Crystal record: V9Co2As4 (P4/mbm)

The starting structure is that of Zr9Ni2P4 (P4/mbm), with Zr replaced by V, P replaced by As, and Ni replaced by Co.

Method
VASP relaxed the atoms and the lattice in PBE, with PBE PAW potentials (V_pv, Co, As), a 520 eV cutoff, Gaussian smearing of 0.1 eV and 3×3×8 k-points along the computed cell's own vectors. The spins are collinear and spin–orbit coupling is left out, so no moment has an orbital part. An atom's moment is the part within a sphere round it, so the atoms' moments needn't add up to the cell's.

Computing times, on virtual CPUs of a shared Intel Xeon server
Method | k-points | Work | Runs | Total CPU time
PBE (VASP) | 3×3×8 | 1 cell of 30 atoms, relaxed | 2 | 7.3 h
A total includes any relaxation, mostly from another method's geometry, and further runs for band edges, spin states, other properties or references, whose cells and meshes can differ.

The PBE formation energy is against the pure elements, each relaxed by the same method, and has no fitted corrections. In a test on known compounds, such values lay typically 0.05 eV per atom from measured enthalpies, and over 0.18 in one case of ten. It doesn't show whether the crystal is stable against other compounds.

Results
Net spin moment of the 30-atom cell: PBE gives 0.02 μB
Formation energy: PBE gives −0.247 eV/atom
Volume: PBE gives 13.73 Å³ per atom

In PBE the state given has no atom with a moment of 0.1 μB or more, and no gap or one of under 0.1 eV. Its spins started with sizes of 2.5 μB on V and 2.5 μB on Co. The crystal was relaxed from a start with parallel spins. No antiparallel start was tried, and one might keep its moments. The relaxation kept the symmetry of the atoms and their starting spins. Any distortions of under 0.02 Å were then averaged out.

Structure
The crystal is tetragonal, P4/mbm (No. 127), with a = 11.108 Å, c = 3.339 Å. These and the sites are of the conventional cell, and the computed one has 30 atoms.

Element | Site | Position | Spin moment in PBE (μB)
V | 2a | 0, 0, 0 | 0.00
V | 8j | 0.1059, 0.1808, 1/2 | 0.00
V | 4g | 0.0948, 0.4052, 0 | 0.00
V | 4h | 0.3982, 0.1018, 1/2 | 0.00
Co | 4g | 0.2491, 0.2509, 0 | 0.00
As | 8i | 0.2274, 0.0497, 0 | 0.00